Crystal record: GdEu2VC7 (Cmcm)

The starting structure is that of Gd3MnB7 (Cmcm), with the Gd on one of its sites replaced by Eu, Mn replaced by V, and B replaced by C.

VASP relaxed the atoms and the lattice in PBE+U, with PBE PAW potentials (C, V_pv, Eu, Gd), a 520 eV cutoff, Gaussian smearing of 0.1 eV, U = 6 eV on Eu f, U = 6 eV on Gd f and 7×7×2 k-points along the computed cell's own vectors. The spins are collinear and spin–orbit coupling is left out, so no moment has an orbital part. An atom's moment is the part within a sphere round it, so the atoms' moments needn't add up to the cell's. In a test, such moments on V to Ni lay typically 0.2 to 0.4 μB from measured ordered moments. In a test, a search of spin orders like the one below ended with antiparallel spins for three in four known antiferromagnets, and with parallel ones for seven in eight ferromagnets.

Computing times, on virtual CPUs of a shared Intel Xeon server
Method | k-points | Work | Runs | Total CPU time
PBE+U (VASP) | 7×7×2 | 1 cell of 22 atoms, relaxed | 7 | 49 h
A total includes any relaxation, mostly from another method's geometry, and further runs for band edges, spin states, other properties or references, whose cells and meshes can differ.

A machine-learned potential finds that the relaxed structure, once disturbed, distorts and gains about 22 meV per atom or more. The atoms moved far, or the cell changed much in shape, as it relaxed. So its bonds may not be those of the starting structure. The PBE+U formation energy is against the pure elements, each relaxed by the same method, and has no fitted corrections. In a test on known compounds, such values lay typically 0.05 eV per atom from measured enthalpies, and over 0.18 in one case of ten.

Net spin moment of the 22-atom cell: PBE+U gives 39.50 μB
Formation energy: PBE+U gives 0.167 eV/atom
Volume: PBE+U gives 14.07 Å³ per atom

In PBE+U the state given has antiparallel spins that don't cancel, and no gap or one of under 0.1 eV. Its spins started with sizes of 2.5 μB on V, 7 μB on Eu and 7 μB on Gd. The crystal was first relaxed from a start with the spin of Eu and Gd opposed to those of the 3d metals, and two other patterns of signs were then tried at that geometry. The first state is the one given. The nearest other had parallel spins, with a net moment of 45.14 μB for this cell, and lay within 1 meV per atom of Eu, Gd or V of it, above or below. So small a difference leaves the true order open. The relaxation kept the symmetry of the atoms and their starting spins. Any distortions of under 0.02 Å were then averaged out.

As the formation energy is positive, the crystal is unstable against its elements in this method.

The crystal is orthorhombic, Cmcm (No. 63), with a = 3.708 Å, b = 13.100 Å, c = 12.747 Å. These and the sites are of the conventional cell, and the computed one has 22 atoms.

Element | Site | Position | Spin moment in PBE+U (μB)
C | 4c | 0, 0.5590, 1/4 | 0.03
C | 8f | 0, 0.2929, 0.1150 | −0.06
C | 8f | 0, 0.3896, 0.1488 | 0.00
C | 8f | 0, 0.4961, 0.1466 | −0.01
V | 4c | 0, 0.0090, 1/4 | −1.20
Eu | 8f | 0, 0.1238, 0.0162 | 6.71
Gd | 4c | 0, 0.2483, 3/4 | 6.89